Ag3PbP7 (P21/m)

This crystal was built from Ag3SnP7 (P21/m) by replacing Sn by Pb.

Method
Structure relaxed by r2SCAN in the program VASP. Also run on that structure: the hybrid HSE06@PBE (GPAW). Relaxed separately: PBEsol (VASP).

Computing times, on virtual CPUs of a shared server
Method | k-points | One run
r2SCAN (VASP) | 4×2×4 | not given
r2SCAN (GPAW) | 4×2×4 | 33 min on 8 CPUs
PBEsol (VASP) | 4×2×4 | not given
SCAN (GPAW) | 4×2×4 | 26 min on 8 CPUs
HSE06@PBE (GPAW) | 2×1×2 | 2.4 min on 4 CPUs
One run is the wall time to compute the 22-atom cell from scratch, at fixed geometry with those k-points, plus any analysis of its bands, orbitals and charges, which differs between methods.

The HSE06@PBE k-mesh misses a band edge, which was reached by a step of 0.09 eV along the r2SCAN bands. Spin-orbit coupling is left out of the properties listed below, though the crystal holds Pb. The formation energy's elemental references include orthorhombic P. In r2SCAN, the conduction edge lies off the points of symmetry and was only roughly located, which at times puts the electron mass 10% or more off. In r2SCAN, the valence edge lies off the points of symmetry and was only roughly located, which at times puts the hole mass 10% or more off.

Structure
data_Ag3PbP7
_symmetry_space_group_name_H-M 'P21/m'
_symmetry_Int_Tables_number 11
_cell_length_a 6.459
_cell_length_b 11.31
_cell_length_c 6.652
_cell_angle_alpha 90
_cell_angle_beta 108.75
_cell_angle_gamma 90
loop_
_atom_site_label
_atom_site_fract_x
_atom_site_fract_y
_atom_site_fract_z
P1 0.1613 0.0837 0.8437
P2 0.2751 0.087 0.1929
P3 0.1963 0.5899 0.2779
P4 0.2653 0.25 0.7356
Ag1 0.115 0.25 0.3477
Ag2 0.6852 0.0767 0.3286
Pb1 0.2983 0.75 0.0125

Properties
Band gap (eV): r2SCAN gives 0.81, HSE06@PBE gives 1.23, PBEsol gives 0.28
Formation energy (eV/atom): r2SCAN gives −0.057, PBEsol gives −0.025
Volume per atom (Å³): r2SCAN gives 20.92, PBEsol gives 20.08
Harmonic-mean electron mass (m_e): r2SCAN gives 0.571
Harmonic-mean hole mass (m_e): r2SCAN gives 0.57

In r2SCAN the gap is indirect; the valence edge is mainly P p and Ag d.

Stability
At 0 K, the machine-learned potential PET-OMat-S finds no imaginary vibration at the zone centre.